Relaxed structures: AlB2N3

In AlB2N3, every B atom was replaced by Ga or In. Each began in the structure of AlB2N3, and the atoms and the lattice relaxed within its symmetry.

AlB2N3 (Imm2), relaxed in TM (VASP):
{"group": "Imm2", "cell": {"a": 2.717, "b": 8.174, "c": 3.915}, "sites": [["Al", "2b", 0, 0.5, 0.0008], ["B", "4d", 0, 0.1708, 0.9949], ["N", "2a", 0, 0, 0.8114], ["N", "4d", 0, 0.3137, 0.724]]}

AlGa2N3 (Imm2), relaxed in TM (VASP):
{"group": "Imm2", "cell": {"a": 3.153, "b": 9.475, "c": 4.459}, "sites": [["Al", "2b", 0, 0.5, 0.0014], ["Ga", "4d", 0, 0.1663, 0.999], ["N", "2a", 0, 0, 0.7363], ["N", "4d", 0, 0.3379, 0.7571]]}
